Computed properties of NiCuIn (Amm2)

This crystal was built from NiZnGa (Amm2) by replacing Zn by Cu, then replacing Ga by In.

Our DFT code relaxed the cell in r2SCAN, with our DFT code's soft PAW datasets, plane waves to 500 eV, Gaussian smearing of 0.1 eV. A copy was also relaxed with the hybrid HSE06 (our DFT code), PBEsol (our DFT code) and the machine-learned potential SevenNet-l3i5.

Computing times, on virtual CPUs of a shared AMD EPYC server
Method | k-points | One run
r2SCAN (our DFT code) | 9×8×8 | 91 s on 1 CPU
PBEsol (our DFT code) | 9×8×8 | 56 s on 1 CPU
r2SCAN (our DFT code, second run) | 9×8×8 | 74 s on 1 CPU
OFR2 (VASP) | 9×8×8 | not given
HSE06 (our DFT code) | 7×7×7 | 2.5 min on 4 CPUs
SevenNet-l3i5 | n/a | under 1 s on 1 CPU
One run is the wall time to compute the 6-atom cell from scratch, at fixed geometry with those k-points, plus any analysis of its bands, orbitals and charges, which differs between methods.

The properties listed below are for a state with no moment on Ni. HSE06 tends to make a metal's bands too wide and its moments too large, so a GGA is often nearer to measurement. The density of states is a broadened average over interpolated bands, and can be 20% or more from the value at the Fermi level itself.

The crystal is orthorhombic (Amm2). Its primitive cell in fractional coordinates:
a, b, c = 4.205, 5.09, 5.09 Å; α, β, γ = 61.74°, 90°, 90°
Ni 0 0.7419 0.2631
Ni 0 0.2631 0.7419
Cu 0 0.7445 0.7445
Cu 0.5 0.5682 0.5682
In 0 0.2502 0.2502
In 0.5 0.9368 0.9368

Property | r2SCAN | HSE06 | PBEsol | SevenNet-l3i5
Formation energy (eV/atom) | −0.035 | −0.048 | −0.025 | −0.049
Volume per atom (Å³) | 15.99 | 16.30 | 15.76 | 16.49
Bulk modulus (GPa) | n/a | 100 | 117 | n/a
Density of states at E_F (states/eV per atom) | 0.41 | 0.33 | 0.44 | n/a
Shear modulus (GPa) | n/a | 44 | 50 | n/a
Debye temperature from elasticity (K) | n/a | 305 | 325 | n/a

It has no band gap in r2SCAN. It has none in HSE06 either.

A sample of this composition has been made, with a cell that fits P63/mmc (Kalyana Raman et al., 1964).

At 0 K, r2SCAN finds no imaginary vibration at the zone centre, though SevenNet-l3i5 finds it unstable, with imaginary vibration in a supercell of 48 atoms (down to 34i cm⁻¹).